Relaxed structures: Al6PAs5

Biaxial strain was applied to Al6PAs5 in the (001) plane. Positive strain is tensile. Indices refer to the conventional cell of the ordered crystal (Pm). On the cubic axes of the simpler crystal in which P and As aren't told apart, (001) is of the type {111}. The atoms and the rest of the lattice relaxed, so that the only stress is the imposed one.

Al6PAs5 (Pm), -1.5% biaxial strain in the (001) plane, relaxed in r2SCAN (VASP):
{"group": "Pm", "cell": {"a": 6.805, "b": 3.931, "c": 9.843, "beta": 90.02}, "sites": [["Al", "1a", 0.3398, 0, 0.6658], ["Al", "1a", 0.6667, 0, 0.3411], ["Al", "1a", 0.999, 0, 0.9992], ["Al", "1b", 0.1666, 0.5, 0.334], ["Al", "1b", 0.501, 0.5, 0.003], ["Al", "1b", 0.8269, 0.5, 0.6634], ["As", "1a", 0.3347, 0, 0.9154], ["As", "1a", 0.9981, 0, 0.2485], ["As", "1b", 0.1663, 0.5, 0.5823], ["As", "1b", 0.5019, 0.5, 0.2519], ["As", "1b", 0.832, 0.5, 0.9124], ["P", "1a", 0.667, 0, 0.5829]]}

Al6PAs5 (Pm), -1.5% biaxial strain in the (001) plane, relaxed in PBEsol (VASP):
{"group": "Pm", "cell": {"a": 6.807, "b": 3.935, "c": 9.857, "beta": 90.04}, "sites": [["Al", "1a", 0.3401, 0, 0.6658], ["Al", "1a", 0.6667, 0, 0.3416], ["Al", "1a", 0.9989, 0, 0.9992], ["Al", "1b", 0.1666, 0.5, 0.3341], ["Al", "1b", 0.5011, 0.5, 0.0033], ["Al", "1b", 0.8265, 0.5, 0.6632], ["As", "1a", 0.3348, 0, 0.9153], ["As", "1a", 0.9979, 0, 0.2483], ["As", "1b", 0.1663, 0.5, 0.5823], ["As", "1b", 0.5022, 0.5, 0.252], ["As", "1b", 0.8319, 0.5, 0.912], ["P", "1a", 0.6671, 0, 0.583]]}

Al6PAs5 (Pm), -3% biaxial strain in the (001) plane, relaxed in r2SCAN (VASP):
{"group": "Pm", "cell": {"a": 6.701, "b": 3.871, "c": 9.92, "beta": 90.02}, "sites": [["Al", "1a", 0.3398, 0, 0.667], ["Al", "1a", 0.6667, 0, 0.3424], ["Al", "1a", 0.9989, 0, 0.0004], ["Al", "1b", 0.1666, 0.5, 0.3351], ["Al", "1b", 0.5011, 0.5, 0.0042], ["Al", "1b", 0.8269, 0.5, 0.6645], ["As", "1a", 0.3347, 0, 0.9142], ["As", "1a", 0.9979, 0, 0.2473], ["As", "1b", 0.1663, 0.5, 0.581], ["As", "1b", 0.5021, 0.5, 0.2507], ["As", "1b", 0.832, 0.5, 0.9111], ["P", "1a", 0.667, 0, 0.582]]}

Al6PAs5 (Pm), -3% biaxial strain in the (001) plane, relaxed in PBEsol (VASP):
{"group": "Pm", "cell": {"a": 6.703, "b": 3.875, "c": 9.942, "beta": 90.05}, "sites": [["Al", "1a", 0.34, 0, 0.6673], ["Al", "1a", 0.6667, 0, 0.3431], ["Al", "1a", 0.9987, 0, 0.0005], ["Al", "1b", 0.1666, 0.5, 0.3352], ["Al", "1b", 0.5013, 0.5, 0.0046], ["Al", "1b", 0.8266, 0.5, 0.6644], ["As", "1a", 0.3348, 0, 0.9141], ["As", "1a", 0.9976, 0, 0.247], ["As", "1b", 0.1663, 0.5, 0.5808], ["As", "1b", 0.5024, 0.5, 0.2507], ["As", "1b", 0.832, 0.5, 0.9105], ["P", "1a", 0.667, 0, 0.5819]]}

Al6PAs5 (Pm), -4.5% biaxial strain in the (001) plane, relaxed in r2SCAN (VASP):
{"group": "Pm", "cell": {"a": 6.598, "b": 3.811, "c": 10.0, "beta": 90.02}, "sites": [["Al", "1a", 0.3397, 0, 0.6684], ["Al", "1a", 0.6667, 0, 0.3438], ["Al", "1a", 0.9988, 0, 0.0018], ["Al", "1b", 0.1666, 0.5, 0.3362], ["Al", "1b", 0.5013, 0.5, 0.0054], ["Al", "1b", 0.827, 0.5, 0.6657], ["As", "1a", 0.3346, 0, 0.913], ["As", "1a", 0.9977, 0, 0.246], ["As", "1b", 0.1664, 0.5, 0.5796], ["As", "1b", 0.5023, 0.5, 0.2494], ["As", "1b", 0.8321, 0.5, 0.9097], ["P", "1a", 0.667, 0, 0.581]]}

Al6PAs5 (Pm), -4.5% biaxial strain in the (001) plane, relaxed in PBEsol (VASP):
{"group": "Pm", "cell": {"a": 6.6, "b": 3.815, "c": 10.03, "beta": 90.05}, "sites": [["Al", "1a", 0.3398, 0, 0.6688], ["Al", "1a", 0.6666, 0, 0.3446], ["Al", "1a", 0.9986, 0, 0.0019], ["Al", "1b", 0.1666, 0.5, 0.3363], ["Al", "1b", 0.5016, 0.5, 0.0059], ["Al", "1b", 0.8267, 0.5, 0.6655], ["As", "1a", 0.3348, 0, 0.9129], ["As", "1a", 0.9973, 0, 0.2456], ["As", "1b", 0.1664, 0.5, 0.5793], ["As", "1b", 0.5027, 0.5, 0.2493], ["As", "1b", 0.8321, 0.5, 0.909], ["P", "1a", 0.6669, 0, 0.5809]]}

Al6PAs5 (Pm), -4.5% biaxial strain in the (001) plane, other dimensions held, relaxed in r2SCAN (VASP):
{"group": "Pm", "cell": {"a": 6.598, "b": 3.811, "c": 9.766, "beta": 90.0}, "sites": [["Al", "1a", 0.3397, 0, 0.6674], ["Al", "1a", 0.6666, 0, 0.3428], ["Al", "1a", 0.9989, 0, 0.0007], ["Al", "1b", 0.1666, 0.5, 0.3353], ["Al", "1b", 0.5013, 0.5, 0.0045], ["Al", "1b", 0.8269, 0.5, 0.6646], ["As", "1a", 0.3346, 0, 0.914], ["As", "1a", 0.9977, 0, 0.2469], ["As", "1b", 0.1662, 0.5, 0.5808], ["As", "1b", 0.5023, 0.5, 0.2504], ["As", "1b", 0.8322, 0.5, 0.9106], ["P", "1a", 0.667, 0, 0.5819]]}

Al6PAs5 (Pm), -4.5% biaxial strain in the (001) plane, other dimensions held, relaxed in PBEsol (VASP):
{"group": "Pm", "cell": {"a": 6.6, "b": 3.815, "c": 9.773, "beta": 90.07}, "sites": [["Al", "1a", 0.3399, 0, 0.6676], ["Al", "1a", 0.6667, 0, 0.3435], ["Al", "1a", 0.9987, 0, 0.0006], ["Al", "1b", 0.1665, 0.5, 0.3352], ["Al", "1b", 0.5015, 0.5, 0.0049], ["Al", "1b", 0.8266, 0.5, 0.6643], ["As", "1a", 0.3348, 0, 0.914], ["As", "1a", 0.9973, 0, 0.2466], ["As", "1b", 0.1662, 0.5, 0.5807], ["As", "1b", 0.5026, 0.5, 0.2505], ["As", "1b", 0.8321, 0.5, 0.91], ["P", "1a", 0.667, 0, 0.582]]}
